Pb2SnSeTe2 (Cm)

The starting structure is that of PbTe (Fm-3m), with 1/3 of the Pb replaced by Sn and 1/3 of the Te replaced by Se in one ordered arrangement.

How was it computed?
r2SCAN: meta-GGA DFT (VASP), gave the structure
PBEsol: plane-wave DFT (VASP), relaxed for itself
MACE-MPA-0: machine-learned potential, relaxed for itself

Computing times, on virtual CPUs of a shared server
Method | k-points | One run
r2SCAN (VASP) | 6×4×6 | not given
r2SCAN (GPAW) | 6×4×6 | 35 min on 8 CPUs
PBEsol (VASP) | 6×4×6 | not given
HSE06@PBE (GPAW) | 3×2×3 | 10 min on 4 CPUs
MACE-MPA-0 | n/a | under 1 s on 1 CPU
One run is the wall time to compute the 12-atom cell from scratch, at fixed geometry with those k-points, plus any analysis of its bands, orbitals and charges, which differs between methods.

Spin-orbit coupling is left out of the properties listed below, though the crystal holds Pb and Te.

Where are the atoms?
The crystal is monoclinic (Cm). Its primitive cell in extended XYZ format, in Å:
12
Lattice="0 -4.4944 0 -7.8878 0 -0.0246 -3.9715 2.2472 -11.057" pbc="T T T"
Se -5.435 0 -7.547
Se -7.956 0 -10.99
Sn -1.31 -2.247 -1.849
Sn -6.5 -2.247 -9.124
Te -0.163 0 -0.064
Te -6.673 -2.247 -3.57
Te -2.726 0 -3.79
Te -9.286 -2.247 -7.409
Pb -5.061 0 -1.626
Pb -3.988 -2.247 -5.617
Pb -10.389 0 -9.323
Pb -7.725 0 -5.566

What does the calculation predict?
Band gap (eV): r2SCAN gives 0.65, PBEsol gives 0.15
Formation energy (eV/atom): r2SCAN gives −0.465, PBEsol gives −0.384, MACE-MPA-0 gives −0.421
Volume per atom (Å³): r2SCAN gives 32.63, PBEsol gives 30.94, MACE-MPA-0 gives 32.90
Harmonic-mean electron mass (m_e): r2SCAN gives 0.174

In r2SCAN the gap is direct; the conduction edge is mainly Pb p and Sn p. mBJ in the program VASP has no result, as it failed a test of convergence.

What is known of its stability?
At 0 K, MACE-MPA-0 finds it unstable, with imaginary vibration at the zone centre (down to 41i cm⁻¹).